Relaxed structures: LiH2OCl

Biaxial strain was applied to LiH2OCl in the (100) plane. Positive strain is tensile. The atoms and the rest of the lattice relaxed, so that the only stress is the imposed one.

LiH2OCl (Cmcm), relaxed in PBE (our DFT code):
{"group": "Cmcm", "cell": {"a": 7.708, "b": 7.811, "c": 7.651}, "sites": [["Cl", "8g", 0.2416, 0.4691, 0.75], ["H", "16h", 0.0996, 0.1863, 0.071], ["Li", "4b", 0, 0.5, 0], ["Li", "4c", 0, 0.1758, 0.75], ["O", "8f", 0, 0.2359, 0.007]]}

LiH2OCl (Cmcm), relaxed in r2SCAN (our DFT code):
{"group": "Cmcm", "cell": {"a": 7.592, "b": 7.676, "c": 7.593}, "sites": [["Cl", "8g", 0.2388, 0.4751, 0.75], ["H", "16h", 0.1003, 0.1852, 0.0704], ["Li", "4b", 0, 0.5, 0], ["Li", "4c", 0, 0.1807, 0.75], ["O", "8f", 0, 0.2347, 0.0069]]}

LiH2OCl (Cmcm), relaxed in WC (SIESTA):
{"group": "Cmcm", "cell": {"a": 7.513, "b": 7.542, "c": 7.563}, "sites": [["Cl", "8g", 0.2368, 0.4672, 0.75], ["H", "16h", 0.1039, 0.1769, 0.0789], ["Li", "4b", 0, 0.5, 0], ["Li", "4c", 0, 0.1883, 0.75], ["O", "8f", 0, 0.2292, 0.0124]]}

LiH2OCl (Cmcm), -0.75% biaxial strain in the (100) plane, relaxed in PBE (our DFT code):
{"group": "Cmcm", "cell": {"a": 7.746, "b": 7.752, "c": 7.593}, "sites": [["Cl", "8g", 0.2411, 0.4693, 0.75], ["H", "16h", 0.0993, 0.1854, 0.072], ["Li", "4b", 0, 0.5, 0], ["Li", "4c", 0, 0.1758, 0.75], ["O", "8f", 0, 0.2353, 0.0077]]}

LiH2OCl (Cmcm), -0.75% biaxial strain in the (100) plane, relaxed in r2SCAN (our DFT code):
{"group": "Cmcm", "cell": {"a": 7.633, "b": 7.618, "c": 7.537}, "sites": [["Cl", "8g", 0.2381, 0.4753, 0.75], ["H", "16h", 0.1, 0.1842, 0.0715], ["Li", "4b", 0, 0.5, 0], ["Li", "4c", 0, 0.1806, 0.75], ["O", "8f", 0, 0.2338, 0.0077]]}

LiH2OCl (Cmcm), +0.75% biaxial strain in the (100) plane, relaxed in PBE (our DFT code):
{"group": "Cmcm", "cell": {"a": 7.672, "b": 7.87, "c": 7.708}, "sites": [["Cl", "8g", 0.2422, 0.4689, 0.75], ["H", "16h", 0.0999, 0.1871, 0.07], ["Li", "4b", 0, 0.5, 0], ["Li", "4c", 0, 0.1756, 0.75], ["O", "8f", 0, 0.2365, 0.0064]]}

LiH2OCl (Cmcm), +0.75% biaxial strain in the (100) plane, relaxed in r2SCAN (our DFT code):
{"group": "Cmcm", "cell": {"a": 7.553, "b": 7.733, "c": 7.651}, "sites": [["Cl", "8g", 0.2394, 0.4748, 0.75], ["H", "16h", 0.1007, 0.1861, 0.0694], ["Li", "4b", 0, 0.5, 0], ["Li", "4c", 0, 0.1807, 0.75], ["O", "8f", 0, 0.2354, 0.0063]]}

LiH2OCl (Cmcm), +1.5% biaxial strain in the (100) plane, relaxed in PBE (our DFT code):
{"group": "Cmcm", "cell": {"a": 7.635, "b": 7.928, "c": 7.765}, "sites": [["Cl", "8g", 0.2425, 0.4687, 0.75], ["H", "16h", 0.1002, 0.1877, 0.0692], ["Li", "4b", 0, 0.5, 0], ["Li", "4c", 0, 0.1755, 0.75], ["O", "8f", 0, 0.2369, 0.0058]]}

LiH2OCl (Cmcm), +1.5% biaxial strain in the (100) plane, relaxed in r2SCAN (our DFT code):
{"group": "Cmcm", "cell": {"a": 7.516, "b": 7.791, "c": 7.707}, "sites": [["Cl", "8g", 0.24, 0.4745, 0.75], ["H", "16h", 0.101, 0.187, 0.0684], ["Li", "4b", 0, 0.5, 0], ["Li", "4c", 0, 0.1808, 0.75], ["O", "8f", 0, 0.2361, 0.0057]]}

LiH2OCl (Cmcm), +1.5% biaxial strain in the (100) plane, relaxed in WC (SIESTA):
{"group": "Cmcm", "cell": {"a": 7.429, "b": 7.655, "c": 7.677}, "sites": [["Cl", "8g", 0.2384, 0.4657, 0.75], ["H", "16h", 0.1046, 0.1791, 0.0772], ["Li", "4b", 0, 0.5, 0], ["Li", "4c", 0, 0.1891, 0.75], ["O", "8f", 0, 0.2311, 0.0114]]}

LiH2OCl (Cmcm), +1.5% biaxial strain in the (100) plane, other dimensions held, relaxed in PBE (our DFT code):
{"group": "Cmcm", "cell": {"a": 7.708, "b": 7.928, "c": 7.765}, "sites": [["Cl", "8g", 0.2428, 0.4681, 0.75], ["H", "16h", 0.0994, 0.1879, 0.0691], ["Li", "4b", 0, 0.5, 0], ["Li", "4c", 0, 0.1745, 0.75], ["O", "8f", 0, 0.2368, 0.0058]]}

LiH2OCl (Cmcm), +1.5% biaxial strain in the (100) plane, other dimensions held, relaxed in r2SCAN (our DFT code):
{"group": "Cmcm", "cell": {"a": 7.592, "b": 7.791, "c": 7.707}, "sites": [["Cl", "8g", 0.2401, 0.4739, 0.75], ["H", "16h", 0.1001, 0.1871, 0.0684], ["Li", "4b", 0, 0.5, 0], ["Li", "4c", 0, 0.1798, 0.75], ["O", "8f", 0, 0.2359, 0.0057]]}
